Relaxed structures: GeSi2N4

In GeSi2N4, every Ge atom was replaced by Zr, Hf or Pb. Each began in the structure of GeSi2N4, and the atoms and the lattice relaxed within its symmetry.

HfSi2N4 (Cc), relaxed in PBE (VASP):
{"group": "Cc", "cell": {"a": 6.26, "b": 9.674, "c": 5.719, "beta": 118.59}, "sites": [["Hf", "4a", 0.2046, 0.0825, 0.281], ["N", "4a", 0.2239, 0.2755, 0.4787], ["N", "4a", 0.2683, 0.2737, 0.0272], ["N", "4a", 0.4908, 0.4905, 0.4028], ["N", "4a", 0.492, 0.0153, 0.1368], ["Si", "4a", 0.0837, 0.3097, 0.6659], ["Si", "4a", 0.2368, 0.3949, 0.2577]]}

PbSi2N4 (Cc), relaxed in PBE (VASP):
{"group": "Cc", "cell": {"a": 6.717, "b": 10.155, "c": 5.904, "beta": 122.69}, "sites": [["N", "4a", 0.0018, 0.0385, 0.9599], ["N", "4a", 0.0335, 0.4896, 0.6017], ["N", "4a", 0.1761, 0.2861, 0.4367], ["N", "4a", 0.282, 0.2815, 0.0048], ["Pb", "4a", 0.1932, 0.0837, 0.3642], ["Si", "4a", 0.0665, 0.3171, 0.6414], ["Si", "4a", 0.247, 0.3851, 0.2414]]}

PbSi2N4 (Cc), held on the lattice of GeSi2N4, relaxed in PBE (VASP):
{"group": "Cc", "cell": {"a": 6.578, "b": 9.393, "c": 5.722, "beta": 124.98}, "sites": [["N", "4a", 0.0212, 0.0065, 0.5686], ["N", "4a", 0.2265, 0.2293, 0.4789], ["N", "4a", 0.2812, 0.2131, 0.0221], ["N", "4a", 0.4856, 0.0147, 0.8862], ["Pb", "4a", 0.3033, 0.412, 0.1909], ["Si", "4a", 0.2547, 0.106, 0.2517], ["Si", "4a", 0.4274, 0.1916, 0.8517]]}
